Relaxed structures: Al3B3N4P2

In Al3B3N4P2, every P atom was replaced by As or Sb. Each began in the structure of Al3B3N4P2, and the atoms and the lattice relaxed within its symmetry.

Al3B3N4As2 (P3m1), unstable to distortion according to a learned potential, relaxed in r2SCAN+rVV10 (VASP):
{"group": "P3m1", "cell": {"a": 2.949, "c": 17.956}, "sites": [["Al", "1a", 0, 0, 0.2398], ["Al", "1a", 0, 0, 0.728], ["Al", "1a", 0, 0, 0.9836], ["As", "1a", 0, 0, 0.5902], ["As", "1c", "2/3", "1/3", 0.4254], ["B", "1c", "2/3", "1/3", 0.1039], ["B", "1c", "2/3", "1/3", 0.5381], ["B", "1c", "2/3", "1/3", 0.8489], ["N", "1a", 0, 0, 0.1322], ["N", "1a", 0, 0, 0.8775], ["N", "1c", "2/3", "1/3", 0.0187], ["N", "1c", "2/3", "1/3", 0.7637]]}

Al3B3N4As2 (P3m1), unstable to distortion according to a learned potential, relaxed in rev-vdW-DF2 (VASP):
{"group": "P3m1", "cell": {"a": 2.959, "c": 17.935}, "sites": [["Al", "1a", 0, 0, 0.2428], ["Al", "1a", 0, 0, 0.7271], ["Al", "1a", 0, 0, 0.9847], ["As", "1a", 0, 0, 0.5882], ["As", "1c", "2/3", "1/3", 0.421], ["B", "1c", "2/3", "1/3", 0.1061], ["B", "1c", "2/3", "1/3", 0.5346], ["B", "1c", "2/3", "1/3", 0.8492], ["N", "1a", 0, 0, 0.1342], ["N", "1a", 0, 0, 0.8778], ["N", "1c", "2/3", "1/3", 0.0205], ["N", "1c", "2/3", "1/3", 0.7637]]}

Al3B3N4Sb2 (P3m1), unstable to distortion according to a learned potential, relaxed in r2SCAN+rVV10 (VASP):
{"group": "P3m1", "cell": {"a": 3.055, "c": 18.441}, "sites": [["Al", "1a", 0, 0, 0.2309], ["Al", "1a", 0, 0, 0.7425], ["Al", "1a", 0, 0, 0.9865], ["B", "1c", "2/3", "1/3", 0.0987], ["B", "1c", "2/3", "1/3", 0.5312], ["B", "1c", "2/3", "1/3", 0.8552], ["N", "1a", 0, 0, 0.1254], ["N", "1a", 0, 0, 0.8824], ["N", "1c", "2/3", "1/3", 0.0162], ["N", "1c", "2/3", "1/3", 0.7727], ["Sb", "1a", 0, 0, 0.5967], ["Sb", "1c", "2/3", "1/3", 0.4117]]}

Al3B3N4Sb2 (P3m1), unstable to distortion according to a learned potential, relaxed in rev-vdW-DF2 (VASP):
{"group": "P3m1", "cell": {"a": 3.067, "c": 18.399}, "sites": [["Al", "1a", 0, 0, 0.2343], ["Al", "1a", 0, 0, 0.741], ["Al", "1a", 0, 0, 0.9875], ["B", "1c", "2/3", "1/3", 0.101], ["B", "1c", "2/3", "1/3", 0.528], ["B", "1c", "2/3", "1/3", 0.8553], ["N", "1a", 0, 0, 0.1278], ["N", "1a", 0, 0, 0.8827], ["N", "1c", "2/3", "1/3", 0.0181], ["N", "1c", "2/3", "1/3", 0.7724], ["Sb", "1a", 0, 0, 0.5944], ["Sb", "1c", "2/3", "1/3", 0.4074]]}

Al3B3N4As2 (P3m1), held on the lattice of Al3B3N4P2, relaxed in r2SCAN+rVV10 (VASP):
{"group": "P3m1", "cell": {"a": 2.901, "c": 17.386}, "sites": [["Al", "1a", 0, 0, 0.2505], ["Al", "1a", 0, 0, 0.7238], ["Al", "1a", 0, 0, 0.9869], ["As", "1a", 0, 0, 0.5835], ["As", "1c", "2/3", "1/3", 0.4132], ["B", "1c", "2/3", "1/3", 0.1115], ["B", "1c", "2/3", "1/3", 0.5284], ["B", "1c", "2/3", "1/3", 0.8491], ["N", "1a", 0, 0, 0.1401], ["N", "1a", 0, 0, 0.8781], ["N", "1c", "2/3", "1/3", 0.0237], ["N", "1c", "2/3", "1/3", 0.7613]]}

Al3B3N4As2 (P3m1), held on the lattice of Al3B3N4P2, relaxed in rev-vdW-DF2 (VASP):
{"group": "P3m1", "cell": {"a": 2.91, "c": 17.379}, "sites": [["Al", "1a", 0, 0, 0.2519], ["Al", "1a", 0, 0, 0.7235], ["Al", "1a", 0, 0, 0.9875], ["As", "1a", 0, 0, 0.5828], ["As", "1c", "2/3", "1/3", 0.4104], ["B", "1c", "2/3", "1/3", 0.1126], ["B", "1c", "2/3", "1/3", 0.5264], ["B", "1c", "2/3", "1/3", 0.8494], ["N", "1a", 0, 0, 0.141], ["N", "1a", 0, 0, 0.8782], ["N", "1c", "2/3", "1/3", 0.0247], ["N", "1c", "2/3", "1/3", 0.7615]]}
